Hf2TiSb (P4/mmm)

This crystal was derived from Hf2NbSb (P4/mmm) by replacing Nb by Ti.

How was it computed?
We optimised the atoms and lattice with plane-wave r2SCAN in our DFT code, keeping the symmetry. We then ran the hybrid HSE06 (our DFT code) on the result.

Computing times, on virtual CPUs of a shared AMD EPYC server
Method | k-points | One run
r2SCAN (our DFT code) | 10×10×6 | 66 s on 1 CPU
MS1 (VASP) | 10×10×6 | not given
TPSS (VASP) | 10×10×6 | not given
HSE12s (our DFT code) | 8×8×5 | 57 s on 6 CPUs
HSE06 (our DFT code) | 8×8×5 | 52 s on 6 CPUs
PBEsol+DMFT (w2dynamics) | 14×14×8 | not given
One run is the wall time to compute the 4-atom cell from scratch, at fixed geometry with those k-points, plus any analysis of its bands, orbitals and charges, which differs between methods. DMFT's k-points and times are for primitive cells, which can have fewer atoms, and one run covers its bands and all the iterations of its loop.

r2SCAN tends to overstate a metal's moments. The plasma energy is the unscreened one, from the bands' slopes on the Fermi surface, which was sampled on a fine grid of its own, and not on the k-mesh. It is not the plasmon's energy, which is shifted by transitions between bands. Among metals that have been measured, Drude fits to optical data mostly come within 10% of such values for simple and noble metals. They are up to about 40% lower for transition metals and their compounds, and lower still for strongly correlated ones. The mean over directions is a root mean square. Spin-orbit coupling can matter with Hf: in tests on metals with 5d elements, it lowered the plasma energy by 5% typically and 17% at most. HSE06 tends to make a metal's bands too wide and its moments too large, so a GGA is often nearer to measurement. The spins were started parallel, and another order may lie lower.

Where are the atoms?
data_Hf2TiSb
_symmetry_space_group_name_H-M 'P4/mmm'
_symmetry_Int_Tables_number 123
_cell_length_a 3.654
_cell_length_b 3.654
_cell_length_c 6.19
_cell_angle_alpha 90
_cell_angle_beta 90
_cell_angle_gamma 90
loop_
_atom_site_label
_atom_site_fract_x
_atom_site_fract_y
_atom_site_fract_z
Ti1 0.5 0.5 0
Sb1 0.5 0.5 0.5
Hf1 0 0 0.2484

What does the calculation predict?
Property | r2SCAN | HSE06
Formation energy (eV/atom) | −0.347 | n/a
Spin moment per atom (μB) | 0.37 | 0.41
Volume per atom (Å³) | 20.66 | n/a
Drude plasma energy (mean over directions), in eV | 3.55 | n/a

It has no band gap in r2SCAN, and the states at the Fermi level are mainly Hf d and Ti d. It has none in HSE12s or HSE06 either. All-electron LDA (VWN) in the program FLEUR disagrees on the spin moment per atom, giving 0.00 μB. rVV10 in the program VASP disagrees on the spin moment per atom, giving 0.00 μB. Dynamical mean-field theory (PBEsol+DMFT in w2dynamics; U = 3.7 eV and J = 0.57 eV on Ti d; a static U of 2 eV on Sb p) describes the paramagnet at 600 K. Such results depend on U and J, and some true Mott insulators stay metals. The paramagnet is a metal whose quasiparticles are damped, so its mass enhancement is rough. It has a mass enhancement of 1.4 and no large unscreened d moment.

What is known of its stability?
At 0 K, PBEsol in our DFT code finds no imaginary vibration at the zone centre.